Relaxed structures: AgCu2AsSe4

In AgCu2AsSe4, a fraction x of the As atoms was replaced by Bi. Every composition used one cell of 16 atoms with 2 of these sites, and the atoms and the lattice relaxed.

AgCu2AsSe4 (Fmm2), relaxed in r2SCAN (our DFT code):
{"group": "Fmm2", "cell": {"a": 8.208, "b": 8.21, "c": 10.809}, "sites": [["Ag", "4a", 0, 0, 0], ["As", "4a", 0, 0, 0.5], ["Cu", "8b", 0.25, 0.25, 0.25], ["Se", "8c", 0, 0.233, 0.3641], ["Se", "8d", 0.2331, 0, 0.6359]]}

AgCu2AsSe4 (Fmm2), relaxed in PBEsol (VASP):
{"group": "Fmm2", "cell": {"a": 8.103, "b": 8.106, "c": 10.855}, "sites": [["Ag", "4a", 0, 0, 0.0002], ["As", "4a", 0, 0, 0.4999], ["Cu", "8b", 0.25, 0.25, 0.25], ["Se", "8c", 0, 0.2384, 0.3634], ["Se", "8d", 0.2382, 0, 0.6366]]}

AgCu2AsSe4 (Fmm2), relaxed in rVV10 (our DFT code):
{"group": "Fmm2", "cell": {"a": 8.301, "b": 8.303, "c": 11.126}, "sites": [["Ag", "4a", 0, 0, 0.0002], ["As", "4a", 0, 0, 0.4999], ["Cu", "8b", 0.25, 0.25, 0.25], ["Se", "8c", 0, 0.2382, 0.363], ["Se", "8d", 0.238, 0, 0.6369]]}

AgCu2AsSe4 (Fmm2), relaxed in r2SCAN+D3(BJ)-ATM (our DFT code):
{"group": "Fmm2", "cell": {"a": 8.177, "b": 8.178, "c": 10.741}, "sites": [["Ag", "4a", 0, 0, 0], ["As", "4a", 0, 0, 0.5001], ["Cu", "8b", 0.25, 0.25, 0.25], ["Se", "8c", 0, 0.2332, 0.364], ["Se", "8d", 0.2334, 0, 0.636]]}

AgCu2AsSe4 (Fmm2), relaxed in HSE06 (our DFT code):
{"group": "Fmm2", "cell": {"a": 8.285, "b": 8.286, "c": 10.736}, "sites": [["Ag", "4a", 0, 0, 0.0001], ["As", "4a", 0, 0, 0.5], ["Cu", "8b", 0.25, 0.25, 0.25], ["Se", "8c", 0, 0.2282, 0.3668], ["Se", "8d", 0.2281, 0, 0.6332]]}

AgCu2AsSe4 (Fmm2), relaxed in HISS (our DFT code):
{"group": "Fmm2", "cell": {"a": 8.27, "b": 8.271, "c": 10.659}, "sites": [["Ag", "4a", 0, 0, 0], ["As", "4a", 0, 0, 0.5], ["Cu", "8b", 0.25, 0.25, 0.25], ["Se", "8c", 0, 0.2261, 0.3678], ["Se", "8d", 0.226, 0, 0.6322]]}

Ag2Cu4BiAsSe8 (Amm2), relaxed in PBEsol (VASP):
{"group": "Amm2", "cell": {"a": 8.118, "b": 8.134, "c": 11.295}, "sites": [["Ag", "2a", 0, 0, 0.9957], ["Ag", "2b", 0.5, 0, 0.5064], ["As", "2b", 0.5, 0, 0.9972], ["Bi", "2a", 0, 0, 0.502], ["Cu", "8f", 0.2559, 0.2496, 0.7501], ["Se", "4c", 0.2601, 0, 0.8611], ["Se", "4c", 0.2643, 0, 0.3558], ["Se", "4d", 0, 0.2379, 0.1496], ["Se", "4e", 0.5, 0.2401, 0.1327]]}

Ag2Cu4BiAsSe8 (Amm2), relaxed in rVV10 (our DFT code):
{"group": "Amm2", "cell": {"a": 8.308, "b": 8.323, "c": 11.591}, "sites": [["Ag", "2a", 0, 0, 0.9959], ["Ag", "2b", 0.5, 0, 0.5059], ["As", "2b", 0.5, 0, 0.9973], ["Bi", "2a", 0, 0, 0.502], ["Cu", "8f", 0.2559, 0.2496, 0.7501], ["Se", "4c", 0.2605, 0, 0.8608], ["Se", "4c", 0.2632, 0, 0.3555], ["Se", "4d", 0, 0.2391, 0.1498], ["Se", "4e", 0.5, 0.2405, 0.1332]]}

Ag2Cu4BiAsSe8 (Amm2), relaxed in r2SCAN+D3(BJ)-ATM (our DFT code):
{"group": "Amm2", "cell": {"a": 8.189, "b": 8.194, "c": 11.232}, "sites": [["Ag", "2a", 0, 0, 0.996], ["Ag", "2b", 0.5, 0, 0.5071], ["As", "2b", 0.5, 0, 0.9968], ["Bi", "2a", 0, 0, 0.5015], ["Cu", "8f", 0.2562, 0.25, 0.25], ["Se", "4c", 0.2609, 0, 0.3562], ["Se", "4c", 0.2651, 0, 0.8618], ["Se", "4d", 0, 0.2429, 0.15], ["Se", "4e", 0.5, 0.2352, 0.1313]]}

Ag2Cu4BiAsSe8 (Amm2), relaxed in HSE06 (our DFT code):
{"group": "Amm2", "cell": {"a": 8.341, "b": 8.336, "c": 11.099}, "sites": [["Ag", "2a", 0, 0, 0.0001], ["Ag", "2b", 0.5, 0, 0.502], ["As", "2b", 0.5, 0, 0.9976], ["Bi", "2a", 0, 0, 0.5014], ["Cu", "8f", 0.2566, 0.2494, 0.7498], ["Se", "4c", 0.2508, 0, 0.3579], ["Se", "4c", 0.2723, 0, 0.8667], ["Se", "4d", 0, 0.248, 0.6475], ["Se", "4e", 0.5, 0.2287, 0.1277]]}

Ag2Cu4BiAsSe8 (Amm2), relaxed in HISS (our DFT code):
{"group": "Amm2", "cell": {"a": 8.324, "b": 8.324, "c": 11.016}, "sites": [["Ag", "2a", 0, 0, 0.0003], ["Ag", "2b", 0.5, 0, 0.5017], ["As", "2b", 0.5, 0, 0.9977], ["Bi", "2a", 0, 0, 0.5014], ["Cu", "8f", 0.2568, 0.2491, 0.7498], ["Se", "4c", 0.2482, 0, 0.3588], ["Se", "4c", 0.2744, 0, 0.8681], ["Se", "4d", 0, 0.2455, 0.6463], ["Se", "4e", 0.5, 0.2267, 0.1266]]}

AgCu2BiSe4 (Fmm2), relaxed in r2SCAN (our DFT code):
{"group": "Fmm2", "cell": {"a": 8.239, "b": 8.248, "c": 11.749}, "sites": [["Ag", "4a", 0, 0, 0.0002], ["Bi", "4a", 0, 0, 0.4997], ["Cu", "8b", 0.25, 0.25, 0.25], ["Se", "8c", 0, 0.2398, 0.8544], ["Se", "8d", 0.2404, 0, 0.1457]]}

AgCu2BiSe4 (Fmm2), relaxed in PBEsol (VASP):
{"group": "Fmm2", "cell": {"a": 8.153, "b": 8.159, "c": 11.681}, "sites": [["Ag", "4a", 0, 0, 0.0002], ["Bi", "4a", 0, 0, 0.4997], ["Cu", "8b", 0.25, 0.25, 0.25], ["Se", "8c", 0, 0.2362, 0.8541], ["Se", "8d", 0.237, 0, 0.1459]]}

AgCu2BiSe4 (Fmm2), relaxed in rVV10 (our DFT code):
{"group": "Fmm2", "cell": {"a": 8.342, "b": 8.343, "c": 11.976}, "sites": [["Ag", "4a", 0, 0, 0.0001], ["Bi", "4a", 0, 0, 0.4999], ["Cu", "8b", 0.25, 0.25, 0.25], ["Se", "8c", 0, 0.2378, 0.854], ["Se", "8d", 0.2382, 0, 0.1459]]}

AgCu2BiSe4 (Fmm2), relaxed in r2SCAN+D3(BJ)-ATM (our DFT code):
{"group": "Fmm2", "cell": {"a": 8.199, "b": 8.209, "c": 11.702}, "sites": [["Ag", "4a", 0, 0, 0.0002], ["Bi", "4a", 0, 0, 0.4997], ["Cu", "8b", 0.25, 0.25, 0.25], ["Se", "8c", 0, 0.2394, 0.8544], ["Se", "8d", 0.2401, 0, 0.1457]]}

AgCu2BiSe4 (Fmm2), relaxed in HSE06 (our DFT code):
{"group": "Fmm2", "cell": {"a": 8.38, "b": 8.384, "c": 11.464}, "sites": [["Ag", "4a", 0, 0, 0], ["Bi", "4a", 0, 0, 0.5], ["Cu", "8b", 0.25, 0.25, 0.25], ["Se", "8c", 0, 0.2499, 0.8579], ["Se", "8d", 0.2498, 0, 0.1422]]}

AgCu2BiSe4 (Fmm2), relaxed in HISS (our DFT code):
{"group": "Fmm2", "cell": {"a": 8.365, "b": 8.366, "c": 11.376}, "sites": [["Ag", "4a", 0, 0, 0], ["Bi", "4a", 0, 0, 0.5], ["Cu", "8b", 0.25, 0.25, 0.25], ["Se", "8c", 0, 0.2473, 0.3592], ["Se", "8d", 0.2473, 0, 0.6408]]}
